Relaxed structures: Zn3InGaO6

In Zn3InGaO6, every In atom was replaced by Al or Sc. Each began in the structure of Zn3InGaO6, and the atoms and the lattice relaxed within its symmetry.

Zn3InGaO6 (R3m), unstable to distortion according to a learned potential, relaxed in PBE (VASP):
{"group": "R3m", "cell": {"a": 3.378, "c": 42.364}, "sites": [["Ga", "3a", 0, 0, 0.0003], ["In", "3a", 0, 0, 0.8641], ["O", "3a", 0, 0, 0.0826], ["O", "3a", 0, 0, 0.1953], ["O", "3a", 0, 0, 0.3115], ["O", "3a", 0, 0, 0.6883], ["O", "3a", 0, 0, 0.8106], ["O", "3a", 0, 0, 0.9164], ["Zn", "3a", 0, 0, 0.1301], ["Zn", "3a", 0, 0, 0.2649], ["Zn", "3a", 0, 0, 0.7358]]}
